Relaxed structures: Ni

In pure Ni, a fraction x of the Ni atoms was replaced by Fe. Every composition used one cell of 4 atoms, and the atoms and the lattice relaxed.

Fe (Fm-3m), relaxed in PBEsol (VASP):
{"group": "Fm-3m", "cell": {"a": 3.402}, "sites": [["Fe", "4a", 0, 0, 0]]}
